Relaxed structures: Ta2NbVN4

One point defect at a time was put into Ta2NbVN4: Ta vacancy (site 1 of 2); V-on-Ta antisite (site 1 of 2). The perfect cell has 24 atoms. Its lattice was held, and the atoms relaxed.

Ta2NbVN4 (Cm), relaxed in PBE:
{"group": "Cm", "cell": {"a": 5.822, "b": 5.672, "c": 5.821, "beta": 119.94}, "sites": [["N", "4b", 0.081, 0.2479, 0.1619], ["N", "4b", 0.0853, 0.2487, 0.6709], ["Nb", "2a", 0.416, 0, 0.3345], ["Ta", "2a", 0.4164, 0, 0.8315], ["Ta", "2a", 0.4184, 0.5, 0.3336], ["V", "2a", 0.4166, 0.5, 0.8348]]}

A neutral Ta vacancy (site 1 of 2) in Ta2NbVN4 (Cm), 24-atom cell, spin-polarized, relaxed in PBE:
23
Lattice="2.9079 0 5.0428 5.8217 0 -0.0034 -2.9108 8.5081 0.0017" pbc="T T T"
Ta 2.852 0 0.825
V 5.895 0 0.786
Ta 0.01 2.832 0.843
V 2.877 2.832 0.82
V -0.033 5.676 0.821
Ta 2.921 5.676 0.841
N 1.47 1.443 1.569
N -1.441 7.065 1.57
N 4.354 1.397 1.673
N 1.457 4.223 1.668
N 4.368 4.285 1.666
N 1.443 7.111 1.675
Nb 4.35 0 3.43
Nb 1.447 2.694 3.352
Ta 4.374 2.859 3.37
Ta 1.463 5.649 3.371
Nb 4.358 5.814 3.35
N 5.823 4.242 4.212
N 2.912 4.266 4.214
N 2.99 1.432 4.262
N 5.742 1.468 4.277
N 2.831 7.04 4.278
N 0.079 7.077 4.264

A neutral V-on-Ta antisite (site 1 of 2) in Ta2NbVN4 (Cm), 24-atom cell, relaxed in PBE:
24
Lattice="2.9079 0 5.0428 5.8217 0 -0.0034 -2.9108 8.5081 0.0017" pbc="T T T"
Ta 2.901 0 0.845
V 5.83 0 0.821
Ta 0.004 2.828 0.85
V 2.908 2.83 0.832
V -0.003 5.678 0.833
Ta 2.914 5.68 0.848
N 1.449 1.382 1.668
N 4.362 1.418 1.659
N 1.457 4.252 1.663
N 4.368 4.256 1.662
N -1.462 7.126 1.67
N 1.451 7.09 1.661
Nb 4.355 0 3.365
V 7.292 0 3.359
Nb 1.446 2.8 3.357
Ta 4.375 2.835 3.359
Ta 1.464 5.673 3.36
Nb 4.356 5.709 3.355
N 2.901 1.379 4.222
N 5.822 1.406 4.22
N 5.821 4.242 4.219
N 2.91 4.266 4.22
N 2.911 7.102 4.222
N 5.812 7.13 4.221
